Trigonal CoCuIn2 from first principles

This crystal was derived from CoCuAl2 (P3m1; itself made from Al by substitution) by replacing Al by In.

How was it computed?
We optimised the atoms and lattice with plane-wave PBE in VASP, keeping the symmetry. For comparison we relaxed it with the machine-learned potential MACE-MPA-0.

Computing times, on virtual CPUs of a shared server
Method | k-points | One run
PBE (VASP) | 16×16×5 | 2.8 min on 2 CPUs
r2SCAN (VASP) | 16×16×5 | 12 min on 4 CPUs
MACE-MPA-0 | n/a | under 1 s on 1 CPU
One run is the wall time to compute the 4-atom cell from scratch, at fixed geometry with those k-points, plus any analysis of its bands, orbitals and charges, which differs between methods.

A machine-learned potential finds that this structure, once disturbed, distorts and gains at least 269 meV per atom. The plasma energy is the unscreened one, from the bands' slopes on the Fermi surface, which was sampled on a fine grid of its own, and not on the k-mesh. It is not the plasmon's energy, which is shifted by transitions between bands. Among metals that have been measured, Drude fits to optical data mostly come within 10% of such values for simple and noble metals. They are up to about 40% lower for transition metals and their compounds, and lower still for strongly correlated ones. The mean over directions is a root mean square. Bulk CoCuIn2 was computed with parallel spins. At its relaxed geometry under PBE, the lower of two antiparallel starts ends within 15 meV per magnetic atom, so the true order is left open.

Where are the atoms?
The crystal is trigonal (P3m1). Its primitive cell in POSCAR format:
CoCuIn2
1.0
3.1256 0 0
-1.5628 2.7069 0
0 0 8.7102
In Co Cu
2 1 1
Direct
0 0 0.0439
0.6667 0.3333 0.7155
0.3333 0.6667 0.2722
0 0 0.4685

What does the calculation predict?
Property | PBE | MACE-MPA-0
Formation energy (eV/atom) | 0.376 | 0.355
Spin moment per atom (μB) | 0.35 | n/a
Volume per atom (Å³) | 18.42 | 18.22
Drude plasma energy (mean over directions), in eV | 5.72 | n/a

It has no band gap in PBE, and the states at the Fermi level are mainly Co d.

What is known of its stability?
At 0 K, MACE-MPA-0 finds almost no stiffness against one strain. In PBE it is unstable against its elements.